KAgAcScSe4 (P2/m)

KAgAcScSe4 was built from K2AcYSe4 (P2/m) by replacing Y by Sc, then replacing 50% of the K by Ag in an ordered pattern.

How was it computed?
We optimised the atoms and lattice with plane-wave r2SCAN in our DFT code, keeping the symmetry. For comparison we relaxed it with the hybrid HSE06 (VASP) and PBEsol (our DFT code).

Computing times, on virtual CPUs of a shared AMD EPYC server
Method | k-points | One run
r2SCAN (our DFT code) | 4×7×4 | 90 s on 1 CPU
PBEsol (our DFT code) | 4×7×4 | 71 s on 1 CPU
r2SCAN+SOC (our DFT code) | 4×7×4 | 2 min on 2 CPUs
DD-r2SCANH (VASP) | 2×4×2 | not given
HSE06 (VASP) | 2×4×2 | not given
One run is the wall time to compute the 8-atom cell from scratch, at fixed geometry with those k-points, plus any analysis of its bands, orbitals and charges, which differs between methods. One run of DD-r2SCANH (VASP) leaves out the run for its permittivity. Semilocal runs correct the energies, forces and stresses of HSE06 (VASP) for a coarse k-mesh, and a single run's time leaves them out.

A machine-learned potential finds that this structure, once disturbed, distorts and gains at least 5 meV per atom. Spin-orbit coupling is left out of the properties listed below, though the crystal holds Ac. The HSE06 k-mesh is coarse, which can put its gap about 0.05 eV off.

Where are the atoms?
The crystal is monoclinic (P2/m). Its primitive cell in fractional coordinates:
a, b, c = 7.358, 4.23, 7.553 Å; α, β, γ = 90°, 110.61°, 90°
Ag 0 0 0
K 0.5 0.5 0
Se 0.2136 0 0.7135
Se 0.7864 0 0.2865
Se 0.2117 0.5 0.2592
Se 0.7883 0.5 0.7408
Sc 0 0.5 0.5
Ac 0.5 0 0.5

K has 6 Se at 3.22 to 3.36 Å; Ac has 6 Se at 3.07 to 3.09 Å; Sc has 6 Se at 2.78 to 2.79 Å.

What is known of its stability?
At 0 K, r2SCAN finds a vibration that is very soft or unstable.

What does the calculation predict?
Property | r2SCAN | HSE06 | PBEsol
Band gap (eV) | 1.58 | 2.21 | 1.01
Formation energy (eV/atom) | −1.615 | −1.588 | −1.355
Volume per atom (Å³) | 27.50 | 27.60 | 26.30
Bulk modulus (GPa) | n/a | n/a | 48
Harmonic-mean electron mass (m_e) | n/a | 0.516 | 0.524
Harmonic-mean hole mass (m_e) | n/a | 0.43 | n/a

In r2SCAN the gap is indirect; the valence edge is mainly Se p.